Relaxed structures: In3AlO6

Biaxial strain was applied to In3AlO6 in the (0001) plane. Positive strain is tensile. The atoms and the rest of the lattice relaxed, so that the only stress is the imposed one.

In3AlO6 (R3), -1.6% biaxial strain in the (0001) plane, relaxed in PBEsol (VASP):
{"group": "R3", "cell": {"a": 5.252, "c": 14.282}, "sites": [["Al", "3a", 0, 0, 0.6517], ["In", "3a", 0, 0, 0.1441], ["In", "3a", 0, 0, 0.3573], ["In", "3a", 0, 0, 0.8637], ["O", "9b", 0.0133, 0.2874, 0.743], ["O", "9b", 0.0424, 0.707, 0.2514]]}

In3AlO6 (R3), -0.8% biaxial strain in the (0001) plane, relaxed in PBEsol (VASP):
{"group": "R3", "cell": {"a": 5.294, "c": 14.173}, "sites": [["Al", "3a", 0, 0, 0.3487], ["In", "3a", 0, 0, 0.1357], ["In", "3a", 0, 0, 0.642], ["In", "3a", 0, 0, 0.8566], ["O", "9b", 0.0017, 0.6264, 0.0821], ["O", "9b", 0.0593, 0.3798, 0.9236]]}

In3AlO6 (R3), +0.8% biaxial strain in the (0001) plane, relaxed in PBEsol (VASP):
{"group": "R3", "cell": {"a": 5.38, "c": 13.965}, "sites": [["Al", "3a", 0, 0, 0.3495], ["In", "3a", 0, 0, 0.1346], ["In", "3a", 0, 0, 0.6405], ["In", "3a", 0, 0, 0.8579], ["O", "9b", 0.001, 0.6269, 0.0823], ["O", "9b", 0.0592, 0.3805, 0.9235]]}

In3AlO6 (R3), +1.6% biaxial strain in the (0001) plane, relaxed in PBEsol (VASP):
{"group": "R3", "cell": {"a": 5.422, "c": 13.865}, "sites": [["Al", "3a", 0, 0, 0.3499], ["In", "3a", 0, 0, 0.1341], ["In", "3a", 0, 0, 0.6398], ["In", "3a", 0, 0, 0.8585], ["O", "9b", 0.0007, 0.6272, 0.0824], ["O", "9b", 0.0591, 0.3807, 0.9235]]}

In3AlO6 (R3), +1.6% biaxial strain in the (0001) plane, other dimensions held, relaxed in PBEsol (VASP):
{"group": "R3", "cell": {"a": 5.422, "c": 14.068}, "sites": [["Al", "3a", 0, 0, 0.3494], ["In", "3a", 0, 0, 0.1353], ["In", "3a", 0, 0, 0.6412], ["In", "3a", 0, 0, 0.858], ["O", "9b", 0.0006, 0.6275, 0.082], ["O", "9b", 0.0586, 0.3806, 0.9234]]}
